Relaxed structures: InGaO3

In InGaO3, every In atom was replaced by Al or Sc. Each began in the structure of InGaO3, and the atoms and the lattice relaxed within its symmetry.

ScGaO3 (R3c), held on the lattice of InGaO3, relaxed in PBE (VASP):
{"group": "R3c", "cell": {"a": 5.33, "c": 14.045}, "sites": [["Ga", "6a", 0, 0, 0.1425], ["O", "18b", 0.0202, 0.3113, 0.7502], ["Sc", "6a", 0, 0, 0.3568]]}
